Computed properties of FeBC (P63mc)

This crystal was built from OsBC (P63mc; itself made from ReB2 by substitution) by replacing Os by Fe.

Method
PBE: plane-wave DFT (GPAW), gave the structure
PET-OMat-S: machine-learned potential, relaxed for itself
LAK: meta-GGA DFT (VASP), at the PBE geometry

Computing times, on virtual CPUs of a shared server
Method | k-points | One run
PBE (GPAW) | 16×16×5 | 82 s on 2 CPUs
LAK (VASP) | 16×16×5 | not given
PET-OMat-S | n/a | under 1 s on 1 CPU
One run is the wall time to compute the 6-atom cell from scratch, at fixed geometry with those k-points, plus any analysis of its bands, orbitals and charges, which differs between methods.

The density of states is a broadened average over interpolated bands, and can be 20% or more from the value at the Fermi level itself. The formation energy's elemental references include diamond-cubic C. Bulk FeBC was computed with parallel spins. At its relaxed geometry under PBE, the lower of two antiparallel starts ends about 15 meV per magnetic atom higher, and no other order was tried.

Structure
The crystal is hexagonal (P63mc). Its primitive cell in fractional coordinates:
a, b, c = 2.724, 2.724, 7.522 Å; α, β, γ = 90°, 90°, 120°
B 0.6667 0.3333 0.023
B 0.3333 0.6667 0.523
C 0.6667 0.3333 0.4783
C 0.3333 0.6667 0.9783
Fe 0.6667 0.3333 0.7487
Fe 0.3333 0.6667 0.2487

Stability
At 0 K, PET-OMat-S finds no imaginary vibration at the zone centre. In PBE it is unstable against its elements.

Properties
Formation energy (eV/atom): PBE gives 0.052, PET-OMat-S gives 0.070
Spin moment per atom (μB): PBE gives 0.89, LAK gives 1.00
Volume per atom (Å³): PBE gives 8.05, PET-OMat-S gives 7.78
Bulk modulus (GPa): PET-OMat-S gives 153
Density of states at E_F (states/eV per atom): PBE gives 0.41, LAK gives 0.12

It has no band gap in PBE, and the states at the Fermi level are mainly Fe d.